Crystal record: Tb3NiSi2 (Pnma)

The starting structure is Materials Project mp-1190904.

Method
VASP relaxed the atoms and the lattice in PBE, with PBE PAW potentials (Si, Ni_pv, Tb_3), a 520 eV cutoff, Gaussian smearing of 0.1 eV and 3×7×3 k-points along the computed cell's own vectors. The spins are collinear and spin–orbit coupling is left out, so no moment has an orbital part. An atom's moment is the part within a sphere round it, so the atoms' moments needn't add up to the cell's. In a test, a search of spin orders like the one below ended with antiparallel spins for three in four known antiferromagnets, and with parallel ones for seven in eight ferromagnets.

Computing times, on virtual CPUs of a shared Intel Xeon server
Method | k-points | Work | Runs | Total CPU time
PBE (VASP) | 3×7×3 | 1 cell of 24 atoms, relaxed | 7 | 11 h
A total includes any relaxation, mostly from another method's geometry, and further runs for band edges, spin states, other properties or references, whose cells and meshes can differ.

The 4f electrons of Tb are frozen in the core, as in Tb³⁺, so no computed moment includes theirs. By Hund's rules the free ion has 9 μB, from spin and orbit together, and a crystal's field can lower that. The PBE formation energy is against the pure elements, each relaxed by the same method, and has no fitted corrections. In a test on known compounds, such values lay typically 0.05 eV per atom from measured enthalpies, and over 0.18 in one case of ten. It doesn't show whether the crystal is stable against other compounds.

Structure
The crystal is orthorhombic (Pnma). Its 24-atom cell in JSON:
{"lattice_angstrom": [[11.3283, 0.0, 0.0], [0.0, 4.1291, 0.0], [0.0, 0.0, 11.313]], "species": ["Si", "Si", "Si", "Si", "Si", "Si", "Si", "Si", "Ni", "Ni", "Ni", "Ni", "Tb", "Tb", "Tb", "Tb", "Tb", "Tb", "Tb", "Tb", "Tb", "Tb", "Tb", "Tb"], "fractional": [[0.9737, 0.25, 0.8126], [0.4737, 0.25, 0.6874], [0.0263, 0.75, 0.1874], [0.5263, 0.75, 0.3126], [0.8021, 0.25, 0.4939], [0.3021, 0.25, 0.0061], [0.1979, 0.75, 0.5061], [0.6979, 0.75, 0.9939], [0.6299, 0.25, 0.365], [0.1299, 0.25, 0.135], [0.3701, 0.75, 0.635], [0.8701, 0.75, 0.865], [0.8834, 0.25, 0.0594], [0.3834, 0.25, 0.4406], [0.1166, 0.75, 0.9406], [0.6166, 0.75, 0.5594], [0.5592, 0.25, 0.1238], [0.0592, 0.25, 0.3762], [0.4408, 0.75, 0.8762], [0.9408, 0.75, 0.6238], [0.7132, 0.25, 0.8036], [0.2132, 0.25, 0.6964], [0.2868, 0.75, 0.1964], [0.7868, 0.75, 0.3036]]}

Spin moments in μB, without the 4f electrons of Tb, in the same order of atoms:
PBE: 0.00 0.00 0.00 0.00 0.00 0.00 0.00 0.00 0.01 −0.01 −0.01 0.01 0.06 −0.06 −0.06 0.06 0.04 −0.04 −0.04 0.04 0.09 −0.09 −0.09 0.09

Results
Property | Method and value
Net spin moment of the 24-atom cell, without the 4f electrons of Tb | PBE gives 0.00 μB
Formation energy | PBE gives −0.733 eV/atom
Volume | PBE gives 22.05 Å³ per atom

In PBE the state given has no atom with a moment of 0.1 μB or more, and no gap or one of under 0.1 eV. Its spins started with sizes of 1.5 μB on Ni. The crystal was first relaxed from a start with parallel spins, and two other patterns of signs were then tried at that geometry. The lower lay 4 meV per atom of Ni below the first state, so it was relaxed in its turn and is the one given. The first had no atom with a moment of 0.1 μB or more, with a net moment of 0.63 μB for this cell. So small a difference leaves the true order open. The relaxation kept the symmetry of the atoms and their starting spins. Any distortions of under 0.02 Å were then averaged out.

Experiment
The measured ordered moment of Tb is 9.1 μB at 2 K (Morozkin et al., 2014; it includes the orbital moment).